Relaxed structures: Zn4S3Se

The amount of Ga in Zn4S3Se was varied, by putting it in place of one Zn atom (site 3 of 4) in cells of 32, 16 and 8 atoms. In each cell the atoms and the lattice relaxed.

Zn4S3Se (Pm), relaxed in PBE (VASP):
{"group": "Pm", "cell": {"a": 6.393, "b": 3.897, "c": 6.75, "beta": 90.02}, "sites": [["S", "1a", 0.3755, 0, 0.1682], ["S", "1a", 0.8744, 0, 0.8368], ["S", "1b", 0.8765, 0.5, 0.3297], ["Se", "1b", 0.3723, 0.5, 0.6651], ["Zn", "1a", 0.0039, 0, 0.1669], ["Zn", "1a", 0.506, 0, 0.8439], ["Zn", "1b", 0.5062, 0.5, 0.3231], ["Zn", "1b", 0.9852, 0.5, 0.6662]]}

Ga substituting for Zn (site 3 of 4) in Zn4S3Se (Pm), 6.25% Ga, relaxed in PBE (VASP):
32
Lattice="-6.4047 0 -6.8 6.4047 0 -6.8 -6.4047 -7.8367 0" pbc="T T T"
Zn 0.027 -0.015 -12.501
S -3.999 -3.919 -12.447
Zn -3.144 -5.878 -11.414
Zn -3.159 -1.96 -11.399
S -0.79 -1.935 -11.34
Ga -6.548 -5.878 -9.074
Se -3.963 -5.878 -9.074
Se -4.02 -1.969 -9.082
Zn -0.093 -1.975 -9.071
Se 2.385 -1.949 -9.082
Zn -3.146 -3.907 -7.853
S -0.789 -3.923 -7.932
Zn -3.19 -0.019 -7.852
Zn 3.259 -0.012 -7.853
S -7.237 -3.826 -7.837
S -0.833 -0.093 -7.836
S -4.003 -3.906 -5.662
Zn 0.027 -3.903 -5.701
S 2.402 -0.013 -5.662
S -10.404 -7.836 -5.647
Zn -6.381 -3.892 -5.624
Zn 0.024 -0.026 -5.624
S -0.825 -5.878 -4.69
S -7.175 -5.878 -4.56
Zn -3.19 -5.878 -4.634
Zn -3.159 -1.959 -4.599
S -0.79 -1.984 -4.54
Zn -6.485 -5.878 -2.275
Se -3.99 -5.878 -2.282
Zn -0.093 -1.943 -2.271
S -7.194 -7.832 -1.132
Zn -3.19 -3.899 -1.052

Ga substituting for Zn (site 3 of 4) in Zn4S3Se (Pm), 12.5% Ga, relaxed in PBE (VASP):
16
Lattice="-6.4083 3.9401 -0.0022 6.4083 3.9401 0.0022 -0.0024 -3.9401 -6.8457" pbc="T T T"
S -4.004 0.013 -5.69
Zn 0.028 -0.001 -5.702
S 2.404 -0.013 -5.688
Zn 0.028 3.941 -5.702
S -0.831 -1.97 -4.7
Zn 3.212 1.97 -4.658
Zn -3.14 1.97 -4.637
S -0.762 1.97 -4.585
Se -3.972 1.97 -2.299
Zn -0.074 1.97 -2.283
Se 2.42 1.97 -2.292
Ga -0.159 5.91 -2.301
S -0.817 0.076 -1.066
Zn -3.176 3.932 -1.05
S -0.817 3.864 -1.066
Zn 3.232 3.949 -1.048

Ga substituting for Zn (site 3 of 4) in Zn4S3Se (Pm), 25% Ga, relaxed in PBE (VASP):
8
Lattice="0 -4.0087 0 -6.3565 0 -0.0164 -0.0178 0 -6.9547" pbc="T T T"
Zn -6.342 0 -5.802
S -3.973 0 -5.784
Zn -3.161 -2.004 -4.751
S -0.795 -2.004 -4.776
Se -3.91 -2.004 -2.343
Ga -0.177 -2.004 -2.32
Zn -3.165 0 -1.064
S -0.796 0 -1.035
